W4MoC4 (I4/m)

W4MoC4 was modelled from Ta4MoC4 (I4/m) by replacing Ta by W.

Method
Structure relaxed by r2SCAN in our DFT code. Relaxed separately: the hybrid HSE06 (our DFT code) and PBEsol (our DFT code).

Computing times, on virtual CPUs of a shared AMD EPYC server
Method | k-points | One run
r2SCAN (our DFT code) | 8×8×8 | 49 s on 1 CPU
r2SCAN (GPAW) | 8×8×8 | not given
PBEsol (our DFT code) | 8×8×8 | 31 s on 1 CPU
r2SCAN+rVV10 (our DFT code) | 8×8×8 | 33 s on 1 CPU
SCAN+rVV10 (VASP) | 8×8×8 | not given
HSE06 (our DFT code) | 8×8×8 | 34 s on 6 CPUs
PBEsol+DMFT (w2dynamics) | 10×10×10 | not given
One run is the wall time to compute the 9-atom cell from scratch, at fixed geometry with those k-points, plus any analysis of its bands, orbitals and charges, which differs between methods. DMFT's k-points and times are for primitive cells, which can have fewer atoms, and one run covers its bands and all the iterations of its loop.

r2SCAN: This metal's phonons change too much with the k-mesh or smearing to give. The formation energy's elemental references include diamond-cubic C. HSE06 tends to make a metal's bands too wide and its moments too large, so a GGA is often nearer to measurement. The density of states is a broadened average over interpolated bands, and can be 20% or more from the value at the Fermi level itself.

Structure
The crystal is tetragonal (I4/m). Its primitive cell in extended XYZ format, in Å:
9
Lattice="-3.3976 3.3976 2.1485 3.3976 -3.3976 2.1485 3.3976 3.3976 -2.1485" pbc="T T T"
C 4.723 0.608 0
C -1.326 2.789 2.149
C 0.608 2.072 0
C 2.789 1.326 2.149
Mo 0 0 0
W 2.73 1.469 0
W 0.667 1.929 2.149
W 1.469 4.065 0
W 1.929 -0.667 2.149

Stability
At 0 K, r2SCAN finds it unstable, with imaginary vibration at the zone centre (down to 58i cm⁻¹), though PBEsol finds no imaginary vibration at the zone centre. In r2SCAN it is unstable against its elements.

Properties
Property | r2SCAN | HSE06 | PBEsol
Formation energy (eV/atom) | 0.108 | 0.154 | 0.060
Volume per atom (Å³) | 11.02 | 10.86 | 10.89
Bulk modulus (GPa) | n/a | n/a | 313
Density of states at E_F (states/eV per atom) | 0.55 | 0.46 | 0.53
Shear modulus (GPa) | n/a | n/a | 174
Debye temperature from elasticity (K) | n/a | n/a | 510

It has no band gap in r2SCAN, and the states at the Fermi level are mainly W d. It has none in HSE06 either. Dynamical mean-field theory (PBEsol+DMFT in w2dynamics; U = 3.2 eV and J = 0.53 eV on Mo d) describes the paramagnet at 600 K. Such results depend on U and J. The paramagnet is a Fermi liquid. It has a mass enhancement of 1.0 and no large unscreened d moment.